Computed properties of ErNi4Ag (F-43m)

ErNi4Ag was derived from ErNi4Au (F-43m) by replacing Au by Ag.

Method
We optimised the atoms and lattice with plane-wave PBEsol in VASP, keeping the symmetry. We then ran r2SCAN (VASP) on the result. For comparison we relaxed it with the machine-learned potential MACE-MPA-0.

Computing times, on virtual CPUs of a shared server
Method | k-points | One run
PBEsol (VASP) | 9×9×9 | 2.6 min on 6 CPUs
r2SCAN (VASP) | 9×9×9 | 20 min on 4 CPUs
MACE-MPA-0 | n/a | under 1 s on 1 CPU
One run is the wall time to compute the 6-atom cell from scratch, at fixed geometry with those k-points, plus any analysis of its bands, orbitals and charges, which differs between methods.

The density of states is a broadened average over interpolated bands, and can be 20% or more from the value at the Fermi level itself. PBEsol: Without U the 4f levels lie too near the Fermi level. r2SCAN: Without U the 4f levels lie too near the Fermi level. The spins were started parallel, and another order may lie lower. A review of the runs doubts the density of states, spin moment per atom and formation energy from PBEsol (VASP), as the run may have ended in a false, metastable or unconverged electronic or spin state.

Structure
The crystal is cubic (F-43m). Its primitive cell in extended XYZ format, in Å:
6
Lattice="0 3.4283 3.4283 3.4283 0 3.4283 3.4283 3.4283 0" pbc="T T T"
Ni 4.289 5.996 4.289
Ni 5.996 5.996 5.996
Ni 5.996 4.289 4.289
Ni 4.289 4.289 5.996
Er 1.714 1.714 1.714
Ag 3.428 3.428 3.428

Properties
Formation energy (eV/atom): PBEsol gives −0.199, MACE-MPA-0 gives −0.314
Spin moment per atom (μB): PBEsol gives 0.66, r2SCAN gives 0.73
Volume per atom (Å³): PBEsol gives 13.43, MACE-MPA-0 gives 14.01
Bulk modulus (GPa): MACE-MPA-0 gives 145
Density of states at E_F (states/eV per atom): PBEsol gives 3.40, r2SCAN gives 0.77

It has no band gap in PBEsol, and the states at the Fermi level are mainly Er f and Ni d. With 12×12×12 k-points in place of 9×9×9, PBEsol gives a formation energy of −0.253 eV/atom, a spin moment per atom of 0.59 μB and a density of states at E_F of 1.75 states/eV per atom.

Stability
At 0 K, MACE-MPA-0 finds no imaginary vibration in a supercell of 48 atoms.